Computed properties of Pd2BiSn (P-6m2)

Pd2BiSn was derived from Pd2BiSb (P-6m2; itself made from BiPd by substitution) by replacing Sb by Sn.

How was it computed?
We optimised the atoms and lattice with plane-wave PBE in our DFT code, keeping the symmetry. For comparison we relaxed it with the machine-learned potential PET-OMAD-S, LAK (VASP) and vdW-DF-cx (VASP).

Computing times, on virtual CPUs of a shared Intel Xeon (Granite Rapids) server
Method | k-points | One run
PBE (our DFT code) | 10×10×6 | 47 s on 1 CPU
vdW-DF-cx (VASP) | 10×10×6 | not given
LAK (VASP) | 10×10×6 | not given
PET-OMAD-S | n/a | under 1 s on 1 CPU
One run is the wall time to compute the 4-atom cell from scratch, at fixed geometry with those k-points, plus any analysis of its bands, orbitals and charges, which differs between methods.

The density of states is a broadened average over interpolated bands, and can be 20% or more from the value at the Fermi level itself. PBE: This metal's shear constants change too much with the k-mesh or smearing to give. The Fermi velocity is from interpolated bands, which at times puts it 10 to 20% too low.

Where are the atoms?
The crystal is hexagonal (P-6m2). Its primitive cell in POSCAR format:
Pd2BiSn
1.0
4.1837 0 0
-2.0918 3.6232 0
0 0 5.8012
Pd Sn Bi
2 1 1
Direct
0.6667 0.3333 0.2426
0.6667 0.3333 0.7574
0 0 0
0.3333 0.6667 0.5

What does the calculation predict?
Property | PBE | PET-OMAD-S | LAK | vdW-DF-cx
Formation energy (eV/atom) | −0.385 | −0.422 | n/a | −0.408
Volume per atom (Å³) | 21.98 | 20.87 | 23.24 | 21.00
Bulk modulus (GPa) | 94 | 104 | n/a | n/a
Density of states at E_F (states/eV per atom) | 0.42 | n/a | 0.39 | 0.42
Highest phonon at Γ (cm⁻¹) | 174 | 199 | n/a | n/a
Mean Fermi velocity (10⁵ m/s) | 7.7 | n/a | 8.4 | 7.7

It has no band gap in PBE.

What is known of its stability?
At 0 K, PBE finds no imaginary vibration at the zone centre.